Relaxed structures: LiTaO3

A uniaxial stress strained LiTaO3 along [11-20]. Positive strain is tensile. The atoms and the rest of the lattice relaxed, so that the only stress is the imposed one.

LiTaO3 (R3c), -1.5% uniaxial strain along [11-20], relaxed in PBE (our DFT code):
{"group": "Cc", "cell": {"a": 9.014, "b": 5.114, "c": 5.545, "beta": 122.85}, "sites": [["Li", "4a", 0.0322, 0.2489, 0.8477], ["O", "4a", 0.1702, 0.0548, 0.7042], ["O", "4a", 0.2946, 0.43, 0.2066], ["O", "4a", 0.4899, 0.1251, 0.707], ["Ta", "4a", 0.2513, 0.2485, 0.4992]]}

LiTaO3 (R3c), -1.5% uniaxial strain along [11-20], relaxed in r2SCAN (our DFT code):
{"group": "Cc", "cell": {"a": 8.917, "b": 5.06, "c": 5.495, "beta": 122.81}, "sites": [["Li", "4a", 0.0332, 0.2489, 0.8507], ["O", "4a", 0.1683, 0.0557, 0.7035], ["O", "4a", 0.2955, 0.4277, 0.2056], ["O", "4a", 0.4902, 0.1225, 0.706], ["Ta", "4a", 0.251, 0.2486, 0.4988]]}

LiTaO3 (R3c), -0.75% uniaxial strain along [11-20], relaxed in PBE (our DFT code):
{"group": "Cc", "cell": {"a": 9.003, "b": 5.153, "c": 5.535, "beta": 122.86}, "sites": [["Li", "4a", 0.0321, 0.2495, 0.8467], ["O", "4a", 0.1712, 0.0543, 0.7053], ["O", "4a", 0.2944, 0.4311, 0.2065], ["O", "4a", 0.49, 0.1266, 0.7068], ["Ta", "4a", 0.2505, 0.2493, 0.4993]]}

LiTaO3 (R3c), -0.75% uniaxial strain along [11-20], relaxed in r2SCAN (our DFT code):
{"group": "Cc", "cell": {"a": 8.907, "b": 5.098, "c": 5.484, "beta": 122.81}, "sites": [["Li", "4a", 0.033, 0.2495, 0.8495], ["O", "4a", 0.1693, 0.0551, 0.7046], ["O", "4a", 0.2952, 0.4288, 0.2057], ["O", "4a", 0.4903, 0.1239, 0.7059], ["Ta", "4a", 0.2503, 0.2493, 0.499]]}

LiTaO3 (R3c), +0.75% uniaxial strain along [11-20], relaxed in PBE (our DFT code):
{"group": "Cc", "cell": {"a": 8.983, "b": 5.231, "c": 5.514, "beta": 122.86}, "sites": [["Li", "4a", 0.0318, 0.2504, 0.845], ["O", "4a", 0.1733, 0.0536, 0.7076], ["O", "4a", 0.2937, 0.4332, 0.2063], ["O", "4a", 0.4903, 0.1299, 0.706], ["Ta", "4a", 0.2491, 0.2507, 0.4996]]}

LiTaO3 (R3c), +0.75% uniaxial strain along [11-20], relaxed in r2SCAN (our DFT code):
{"group": "Cc", "cell": {"a": 8.889, "b": 5.175, "c": 5.463, "beta": 122.81}, "sites": [["Li", "4a", 0.0326, 0.2504, 0.8473], ["O", "4a", 0.1714, 0.0541, 0.7068], ["O", "4a", 0.2947, 0.431, 0.2057], ["O", "4a", 0.4905, 0.1269, 0.7054], ["Ta", "4a", 0.2491, 0.2507, 0.4994]]}

LiTaO3 (R3c), +1.5% uniaxial strain along [11-20], relaxed in PBE (our DFT code):
{"group": "Cc", "cell": {"a": 8.975, "b": 5.27, "c": 5.504, "beta": 122.85}, "sites": [["Li", "4a", 0.0316, 0.2505, 0.8445], ["O", "4a", 0.1744, 0.0533, 0.7087], ["O", "4a", 0.2933, 0.4343, 0.2062], ["O", "4a", 0.4904, 0.1317, 0.7054], ["Ta", "4a", 0.2485, 0.2514, 0.4998]]}

LiTaO3 (R3c), +1.5% uniaxial strain along [11-20], relaxed in r2SCAN (our DFT code):
{"group": "Cc", "cell": {"a": 8.881, "b": 5.214, "c": 5.452, "beta": 122.8}, "sites": [["Li", "4a", 0.0323, 0.2507, 0.8464], ["O", "4a", 0.1724, 0.0538, 0.708], ["O", "4a", 0.2943, 0.4322, 0.2056], ["O", "4a", 0.4906, 0.1286, 0.705], ["Ta", "4a", 0.2485, 0.2513, 0.4996]]}

LiTaO3 (R3c), +1.5% uniaxial strain along [11-20], relaxed in PBEsol (SIESTA):
{"group": "Cc", "cell": {"a": 8.89, "b": 5.219, "c": 5.434, "beta": 122.98}, "sites": [["Li", "4a", 0.0312, 0.251, 0.8432], ["O", "4a", 0.1729, 0.0529, 0.709], ["O", "4a", 0.2944, 0.432, 0.2069], ["O", "4a", 0.4913, 0.1288, 0.7061], ["Ta", "4a", 0.2484, 0.2514, 0.4993]]}

LiTaO3 (R3c), +1.5% uniaxial strain along [11-20], other dimensions held, relaxed in PBE (our DFT code):
{"group": "Cc", "cell": {"a": 8.992, "b": 5.27, "c": 5.524, "beta": 122.86}, "sites": [["Li", "4a", 0.0319, 0.2504, 0.8453], ["O", "4a", 0.1747, 0.0529, 0.708], ["O", "4a", 0.2928, 0.4349, 0.2061], ["O", "4a", 0.4902, 0.1325, 0.7053], ["Ta", "4a", 0.2486, 0.2513, 0.4999]]}

LiTaO3 (R3c), +1.5% uniaxial strain along [11-20], other dimensions held, relaxed in r2SCAN (our DFT code):
{"group": "Cc", "cell": {"a": 8.897, "b": 5.214, "c": 5.473, "beta": 122.81}, "sites": [["Li", "4a", 0.0325, 0.2505, 0.8469], ["O", "4a", 0.1728, 0.0535, 0.7074], ["O", "4a", 0.2939, 0.4328, 0.2057], ["O", "4a", 0.4905, 0.1294, 0.7049], ["Ta", "4a", 0.2485, 0.2513, 0.4997]]}
